Relaxed structures: TiMoSi4

A uniaxial stress strained TiMoSi4 along [100]. Positive strain is tensile. Indices refer to the conventional cell of the ordered crystal (F222). The atoms and the rest of the lattice relaxed, so that the only stress is the imposed one.

TiMoSi4 (F222), -2% uniaxial strain along [100], relaxed in PBEsol (VASP):
{"group": "F222", "cell": {"a": 4.559, "b": 8.198, "c": 8.561}, "sites": [["Mo", "4d", 0.25, 0.25, 0.75], ["Si", "8f", 0, 0.1539, 0], ["Si", "8i", 0.25, 0.0897, 0.25], ["Ti", "4b", 0, 0, 0.5]]}

TiMoSi4 (F222), -1% uniaxial strain along [100], relaxed in PBEsol (VASP):
{"group": "F222", "cell": {"a": 4.606, "b": 8.19, "c": 8.54}, "sites": [["Mo", "4d", 0.25, 0.25, 0.75], ["Si", "8f", 0, 0.1539, 0], ["Si", "8i", 0.25, 0.0896, 0.25], ["Ti", "4b", 0, 0, 0.5]]}

TiMoSi4 (F222), +1% uniaxial strain along [100], relaxed in PBEsol (VASP):
{"group": "F222", "cell": {"a": 4.699, "b": 8.177, "c": 8.498}, "sites": [["Mo", "4d", 0.25, 0.25, 0.75], ["Si", "8f", 0, 0.1541, 0], ["Si", "8i", 0.25, 0.089, 0.25], ["Ti", "4b", 0, 0, 0.5]]}

TiMoSi4 (F222), +2% uniaxial strain along [100], relaxed in PBEsol (VASP):
{"group": "F222", "cell": {"a": 4.745, "b": 8.17, "c": 8.479}, "sites": [["Mo", "4d", 0.25, 0.25, 0.75], ["Si", "8f", 0, 0.1543, 0], ["Si", "8i", 0.25, 0.0886, 0.25], ["Ti", "4b", 0, 0, 0.5]]}

TiMoSi4 (F222), +2% uniaxial strain along [100], other dimensions held, relaxed in PBEsol (VASP):
{"group": "F222", "cell": {"a": 4.745, "b": 8.185, "c": 8.518}, "sites": [["Mo", "4d", 0.25, 0.25, 0.75], ["Si", "8f", 0, 0.1541, 0], ["Si", "8i", 0.25, 0.0887, 0.25], ["Ti", "4b", 0, 0, 0.5]]}
